La2InTe (Cmcm)

The starting structure is a calculated one from the Alexandria database (agm005757535).

We optimised the atoms and lattice with plane-wave r2SCAN in VASP, keeping the symmetry. We then ran the hybrid HSE06 (VASP) on the result. For comparison we relaxed it with PBEsol (VASP) and the machine-learned potential PET-OMAD-S.

Computing times, on virtual CPUs of a shared AMD EPYC server
Method | k-points | One run
r2SCAN (VASP) | 9×8×8 | 18 min on 16 CPUs
PBEsol (VASP) | 9×8×8 | 6.4 min on 4 CPUs
r2SCAN+D3(BJ) (VASP) | 9×8×8 | 39 min on 6 CPUs
SCAN+rVV10 (VASP) | 9×8×8 | 3.9 min on 16 CPUs
HSE06 (VASP) | 8×6×6 | 59 min on 16 CPUs
PET-OMAD-S | n/a | under 1 s on 1 CPU
One run is the wall time to compute the 8-atom cell from scratch, at fixed geometry with those k-points, plus any analysis of its bands, orbitals and charges, which differs between methods. HSE06 (VASP) takes its exact exchange from every second k-point along each axis.

HSE06 tends to make a metal's bands too wide and its moments too large, so a GGA is often nearer to measurement. The density of states is a broadened average over interpolated bands, and can be 20% or more from the value at the Fermi level itself.

The crystal is orthorhombic (Cmcm). Its primitive cell in extended XYZ format, in Å:
8
Lattice="0 0 -4.544 -4.7442 0 0 -2.3721 12.543 0" pbc="T T T"
In -4.744 11.538 -3.408
In -2.372 1.005 -1.136
Te -4.744 4.806 -3.408
Te -2.372 7.737 -1.136
La -4.744 1.605 -3.408
La -2.372 10.938 -1.136
La -4.744 8.05 -3.408
La -2.372 4.493 -1.136

Property | r2SCAN | HSE06 | PBEsol | PET-OMAD-S
Formation energy (eV/atom) | −1.264 | n/a | −1.051 | −0.990
Volume per atom (Å³) | 33.80 | n/a | 32.26 | 32.37
Density of states at E_F (states/eV per atom) | 0.64 | 0.47 | 0.75 | n/a

It has no band gap in r2SCAN, and the states at the Fermi level are mainly La d. It has none in HSE06 either.

At 0 K, PET-OMAD-S finds almost no stiffness against one strain.